Cr3Co2Si (Fd-3m)

The starting structure is that of Nb3Co2Si (Fd-3m), with Nb replaced by Cr.

Method
VASP relaxed the atoms and the lattice in PBE, with PBE PAW potentials (Si, Cr_pv, Co), a 520 eV cutoff, Gaussian smearing of 0.1 eV and 5×5×5 k-points along the computed cell's own vectors. The spins are collinear and spin–orbit coupling is left out, so no moment has an orbital part. An atom's moment is the part within a sphere round it, so the atoms' moments needn't add up to the cell's. In a test, such moments on V to Ni lay typically 0.2 to 0.4 μB from measured ordered moments.

Computing times, on virtual CPUs of a shared server
Method | k-points | Work | Runs | Total CPU time
PBE (VASP) | 5×5×5 | 1 cell of 24 atoms, relaxed | 3 | 5.1 h
A total includes any relaxation, mostly from another method's geometry, and further runs for band edges, spin states, other properties or references, whose cells and meshes can differ.

A machine-learned potential finds that the relaxed structure, once disturbed, distorts and gains about 8 meV per atom or more. The PBE formation energy is against the pure elements, each relaxed by the same method, and has no fitted corrections. In a test on known compounds, such values lay typically 0.05 eV per atom from measured enthalpies, and over 0.18 in one case of ten. It doesn't show whether the crystal is stable against other compounds.

Structure
The crystal is cubic, Fd-3m (No. 227, origin choice 1), with a = 10.346 Å. These and the sites are of the conventional cell, and the computed one has 24 atoms.

Element | Site | Position | Spin moment in PBE (μB)
Si | 16c | 0.1250, 0.1250, 0.1250 | −0.04
Cr | 48f | 0, 0, 0.3136 | 0.81
Co | 32e | 0.1622, 0.1622, 0.3378 | 0.66

Results
Property | Method and value
Net spin moment of the 24-atom cell | PBE gives 15.32 μB
Formation energy | PBE gives −0.028 eV/atom
Volume | PBE gives 11.54 Å³ per atom

In PBE the state given has parallel spins, and no gap or one of under 0.1 eV. Its spins started with sizes of 3 μB on Cr and 2.5 μB on Co. The crystal was relaxed from a start with parallel spins. No other order was tried, so the true one is left open. The relaxation kept the symmetry of the atoms and their starting spins. Any distortions of under 0.02 Å were then averaged out.